Relaxed structures: Pb5SSe2Te2

Films of Pb5SSe2Te2 were cut with (001), (010) or (100) faces. Each has the bulk's composition, and bare surfaces. Indices refer to the conventional cell of the ordered crystal (Immm). The in-plane lattice was held at the bulk's, and all atoms relaxed.

The (001) surface of Pb5SSe2Te2 (Immm), 11.0 Å film, relaxed in HSE06:
10
Lattice="6.3005 0 0 0 4.4265 0 0 0 22.235" pbc="T T F"
Pb 3.15 2.213 6.694
Se 0 2.213 6.9
Te 3.15 0 8.776
Pb 0 0 8.887
S 0 2.213 11.118
Pb 3.15 2.213 11.118
Pb 0 0 13.348
Te 3.15 0 13.459
Se 0 2.213 15.335
Pb 3.15 2.213 15.541

The (001) surface of Pb5SSe2Te2 (Immm), 11.0 Å film, relaxed in PBEsol:
10
Lattice="6.2222 0 0 0 4.3795 0 0 0 22.235" pbc="T T F"
Pb 3.111 2.19 6.725
Se 0 2.19 6.958
Te 3.111 0 8.811
Pb 0 0 8.944
S 0 2.19 11.118
Pb 3.111 2.19 11.118
Pb 0 0 13.291
Te 3.111 0 13.424
Se 0 2.19 15.277
Pb 3.111 2.19 15.51

The (001) surface of Pb5SSe2Te2 (Immm), 11.0 Å film, relaxed in r2SCAN:
10
Lattice="6.308 0 0 0 4.4382 0 0 0 22.235" pbc="T T F"
Pb 3.154 2.219 6.683
Se 0 2.219 6.899
Te 3.154 0 8.773
Pb 0 0 8.887
S 0 2.219 11.118
Pb 3.154 2.219 11.118
Pb 0 0 13.348
Te 3.154 0 13.462
Se 0 2.219 15.336
Pb 3.154 2.219 15.552

The (010) surface of Pb5SSe2Te2 (Immm), 9.3 Å film, relaxed in HSE06:
30
Lattice="22.1774 0 0 0 4.4265 0 0 0 19.2221" pbc="T T F"
Te 8.759 0 6.371
Te 13.418 0 6.371
Pb 2.067 2.213 6.531
Pb 20.11 2.213 6.531
Se 4.252 0 6.598
Se 17.925 0 6.598
S 0 0 6.715
Pb 6.424 2.213 6.664
Pb 15.753 2.213 6.664
Pb 11.089 2.213 6.771
Pb 0 0 9.611
Pb 4.554 0 9.611
Pb 8.93 0 9.611
Pb 13.247 0 9.611
Pb 17.623 0 9.611
Te 2.291 2.213 9.611
Se 6.774 2.213 9.611
S 11.089 2.213 9.611
Se 15.403 2.213 9.611
Te 19.887 2.213 9.611
S 0 0 12.507
Pb 11.089 2.213 12.451
Se 4.252 0 12.624
Se 17.925 0 12.624
Pb 6.424 2.213 12.558
Pb 15.753 2.213 12.558
Pb 2.067 2.213 12.691
Pb 20.11 2.213 12.691
Te 8.759 0 12.851
Te 13.418 0 12.851

The (010) surface of Pb5SSe2Te2 (Immm), 9.3 Å film, relaxed in PBEsol:
30
Lattice="21.9128 0 0 0 4.3795 0 0 0 19.2221" pbc="T T F"
Te 8.649 0 6.388
Te 13.263 0 6.388
Pb 2.033 2.19 6.55
Pb 19.88 2.19 6.55
Se 4.191 0 6.624
Se 17.722 0 6.624
S 0 0 6.742
Pb 6.335 2.19 6.694
Pb 15.577 2.19 6.694
Pb 10.956 2.19 6.796
Pb 0 0 9.611
Pb 4.531 0 9.611
Pb 8.852 0 9.611
Pb 13.061 0 9.611
Pb 17.381 0 9.611
Te 2.274 2.19 9.611
Se 6.714 2.19 9.611
S 10.956 2.19 9.611
Se 15.198 2.19 9.611
Te 19.638 2.19 9.611
Pb 10.956 2.19 12.426
S 0 0 12.48
Pb 6.335 2.19 12.529
Pb 15.577 2.19 12.529
Se 4.191 0 12.598
Se 17.722 0 12.598
Pb 2.033 2.19 12.672
Pb 19.88 2.19 12.672
Te 8.649 0 12.834
Te 13.263 0 12.834

The (010) surface of Pb5SSe2Te2 (Immm), 9.3 Å film, relaxed in r2SCAN:
30
Lattice="22.1972 0 0 0 4.4382 0 0 0 19.2221" pbc="T T F"
Te 8.766 0 6.364
Te 13.432 0 6.364
Pb 2.068 2.219 6.522
Pb 20.129 2.219 6.522
Se 4.254 0 6.594
Se 17.943 0 6.594
S 0 0 6.713
Pb 6.427 2.219 6.66
Pb 15.771 2.219 6.66
Pb 11.099 2.219 6.766
Pb 0 0 9.611
Pb 4.564 0 9.611
Pb 8.944 0 9.611
Pb 13.253 0 9.611
Pb 17.633 0 9.611
Te 2.293 2.219 9.611
Se 6.784 2.219 9.611
S 11.099 2.219 9.611
Se 15.413 2.219 9.611
Te 19.904 2.219 9.611
S 0 0 12.509
Pb 11.099 2.219 12.456
Se 4.254 0 12.628
Se 17.943 0 12.628
Pb 6.427 2.219 12.562
Pb 15.771 2.219 12.562
Pb 2.068 2.219 12.7
Pb 20.129 2.219 12.7
Te 8.766 0 12.858
Te 13.432 0 12.858

The (100) surface of Pb5SSe2Te2 (Immm), 8.8 Å film, relaxed in HSE06:
40
Lattice="22.1774 0 0 0 6.3005 0 0 0 19.5697" pbc="T T F"
Te 2.3 0 6.259
Te 19.877 0 6.259
Se 6.759 0 6.493
Se 15.419 0 6.493
Pb 11.089 3.15 6.514
S 11.089 0 6.633
Pb 6.563 3.15 6.561
Pb 15.615 3.15 6.561
Pb 2.171 3.15 6.679
Pb 20.006 3.15 6.679
Pb 0 0 8.278
Pb 4.604 0 8.343
Pb 17.574 0 8.343
Pb 8.971 0 8.357
Pb 13.206 0 8.357
S 0 3.15 8.37
Se 4.463 3.15 8.466
Se 17.714 3.15 8.466
Te 8.871 3.15 8.562
Te 13.307 3.15 8.562
Te 2.218 0 11.008
Te 19.959 0 11.008
Se 6.625 0 11.104
Se 15.552 0 11.104
S 11.089 0 11.2
Pb 2.117 3.15 11.212
Pb 6.485 3.15 11.227
Pb 15.692 3.15 11.227
Pb 20.06 3.15 11.212
Pb 11.089 3.15 11.292
Pb 8.917 0 12.89
Pb 13.26 0 12.89
S 0 3.15 12.937
Pb 4.526 0 13.009
Pb 17.651 0 13.009
Pb 0 0 13.056
Se 4.33 3.15 13.077
Se 17.847 3.15 13.077
Te 8.789 3.15 13.311
Te 13.389 3.15 13.311

The (100) surface of Pb5SSe2Te2 (Immm), 8.8 Å film, relaxed in PBEsol:
40
Lattice="21.9128 0 0 0 6.2222 0 0 0 19.5697" pbc="T T F"
Te 2.28 0 6.289
Te 19.633 0 6.289
Se 6.691 0 6.522
Se 15.222 0 6.522
Pb 10.956 3.111 6.605
S 10.956 0 6.664
Pb 6.486 3.111 6.651
Pb 15.426 3.111 6.651
Pb 2.144 3.111 6.784
Pb 19.769 3.111 6.784
Pb 0 0 8.323
Pb 4.552 0 8.391
Pb 8.868 0 8.422
Pb 13.045 0 8.422
Pb 17.361 0 8.391
S 0 3.111 8.512
Se 4.401 3.111 8.583
Se 17.512 3.111 8.583
Te 8.76 3.111 8.672
Te 13.153 3.111 8.672
Te 2.196 0 10.898
Te 19.717 0 10.898
Se 6.555 0 10.987
Se 15.357 0 10.987
S 10.956 0 11.058
Pb 2.089 3.111 11.148
Pb 19.824 3.111 11.148
Pb 6.404 3.111 11.179
Pb 10.956 3.111 11.247
Pb 15.509 3.111 11.179
Pb 8.812 0 12.786
Pb 13.101 0 12.786
Pb 4.47 0 12.919
Pb 17.443 0 12.919
S 0 3.111 12.905
Pb 0 0 12.965
Se 4.266 3.111 13.047
Se 17.647 3.111 13.047
Te 8.677 3.111 13.28
Te 13.236 3.111 13.28

The (100) surface of Pb5SSe2Te2 (Immm), 8.8 Å film, relaxed in r2SCAN:
40
Lattice="22.1972 0 0 0 6.308 0 0 0 19.5697" pbc="T T F"
Te 2.306 0 6.257
Te 19.891 0 6.257
Se 6.773 0 6.502
Se 15.424 0 6.502
Pb 11.099 3.154 6.512
S 11.099 0 6.639
Pb 6.565 3.154 6.56
Pb 15.632 3.154 6.56
Pb 2.17 3.154 6.692
Pb 20.027 3.154 6.692
Pb 0 0 8.284
Pb 4.613 0 8.351
Pb 8.985 0 8.381
Pb 13.212 0 8.381
Pb 17.584 0 8.351
S 0 3.154 8.405
Se 4.465 3.154 8.479
Se 17.732 3.154 8.479
Te 8.875 3.154 8.568
Te 13.322 3.154 8.568
Te 2.223 0 11.002
Te 19.974 0 11.002
Se 6.633 0 11.091
Se 15.564 0 11.091
S 11.099 0 11.165
Pb 2.114 3.154 11.189
Pb 6.485 3.154 11.218
Pb 15.712 3.154 11.218
Pb 20.084 3.154 11.189
Pb 11.099 3.154 11.285
Pb 8.928 0 12.878
Pb 13.269 0 12.878
S 0 3.154 12.93
Pb 4.534 0 13.01
Pb 17.663 0 13.01
Pb 0 0 13.057
Se 4.325 3.154 13.068
Se 17.872 3.154 13.068
Te 8.792 3.154 13.313
Te 13.405 3.154 13.313
